Relaxed structures: Hf3S5Te

In a sheet of Hf3S5Te, one Te atom in 4 was replaced by Sb or Bi. All runs used one cell of 36 atoms, in which the atoms and the in-plane lattice relaxed.

A sheet of Hf3S5Te, relaxed in PBE (VASP):
36
Lattice="12.8015 0 0 -6.4007 11.0864 0 0 0 16.3117" pbc="T T F"
S 2.091 0 6.514
S 8.492 0 6.514
S -1.046 1.811 6.514
S 5.355 1.811 6.514
S 2.155 3.732 6.514
S 8.555 3.732 6.514
S -1.109 5.543 6.514
S 5.292 5.543 6.514
S -4.246 7.354 6.514
S 2.155 7.354 6.514
S -1.046 9.275 6.514
S 5.355 9.275 6.514
Hf 4.22 0 7.91
Hf 10.621 0 7.91
Hf 1.09 1.889 7.91
Hf 7.491 1.889 7.91
Hf -2.11 3.654 7.91
Hf 4.291 3.654 7.91
Hf 1.019 5.543 7.91
Hf 7.42 5.543 7.91
Hf -2.11 7.432 7.91
Hf 4.291 7.432 7.91
Hf -5.31 9.198 7.91
Hf 1.09 9.198 7.91
S 3.2 1.848 9.339
S 9.601 1.848 9.339
S 0 3.695 9.339
S 6.401 3.695 9.339
S 0 7.391 9.339
S 6.401 7.391 9.339
S -3.2 9.239 9.339
S 3.2 9.239 9.339
Te 0 0 9.841
Te 6.401 0 9.841
Te -3.2 5.543 9.841
Te 3.2 5.543 9.841

Sb substituting for Te in a sheet of Hf3S5Te, 1 in 4, relaxed in PBE (VASP):
36
Lattice="12.7451 0 0 -6.3726 11.0376 0 0 0 16.3117" pbc="T T F"
S 2.122 0 6.449
S -1.061 1.837 6.449
S 5.312 9.2 6.449
S 8.445 0 6.508
S 5.342 1.81 6.526
S 2.15 3.724 6.508
S 8.506 3.721 6.526
S -1.103 5.532 6.526
S 5.269 5.506 6.526
S -4.222 7.313 6.508
S 2.134 7.316 6.526
S -1.03 9.227 6.526
Hf 10.606 0 7.843
Hf 1.07 1.853 7.843
Hf -5.303 9.185 7.843
Hf 4.202 0 7.912
Hf 7.471 1.88 7.932
Hf -2.101 3.639 7.912
Hf 4.265 3.628 7.932
Hf 1.009 5.507 7.932
Hf 7.382 5.53 7.932
Hf -2.108 7.41 7.932
Hf 4.272 7.399 7.912
Hf 1.098 9.158 7.932
S 3.148 1.813 9.343
S 9.601 1.819 9.343
S -0.003 3.633 9.343
S 6.369 7.405 9.343
S -3.225 9.224 9.343
S 3.228 9.218 9.343
S 6.373 3.679 9.375
S 0 7.358 9.375
Sb 0 0 9.891
Te 6.374 0 9.861
Te -3.187 5.52 9.861
Te 3.186 5.517 9.861

Bi substituting for Te in a sheet of Hf3S5Te, 1 in 4, spin-polarized, relaxed in PBE (VASP):
36
Lattice="12.7578 0 0 -6.3789 11.0486 0 0 0 16.3117" pbc="T T F"
S 2.121 0 6.441
S -1.061 1.837 6.441
S 5.318 9.212 6.441
S 8.437 0 6.504
S 5.348 1.815 6.53
S 2.161 3.742 6.504
S 8.512 3.724 6.53
S -1.102 5.539 6.53
S 5.277 5.51 6.53
S -4.218 7.306 6.504
S 2.133 7.325 6.53
S -1.031 9.233 6.53
Hf 10.593 0 7.803
Hf 1.082 1.874 7.803
Hf -5.297 9.174 7.803
Hf 4.214 0 7.912
Hf 7.476 1.883 7.941
Hf -2.107 3.65 7.912
Hf 4.272 3.633 7.941
Hf 1.01 5.516 7.941
Hf 7.389 5.533 7.941
Hf -2.107 7.416 7.941
Hf 4.272 7.399 7.912
Hf 1.097 9.165 7.941
S 3.139 1.811 9.332
S 9.62 1.813 9.332
S -0.001 3.624 9.332
S 6.378 7.425 9.332
S -3.24 9.237 9.332
S 3.241 9.236 9.332
S 6.379 3.683 9.378
S 0 7.366 9.378
Te 6.378 0 9.865
Te -3.189 5.523 9.865
Te 3.19 5.525 9.865
Bi 0 0 10.016
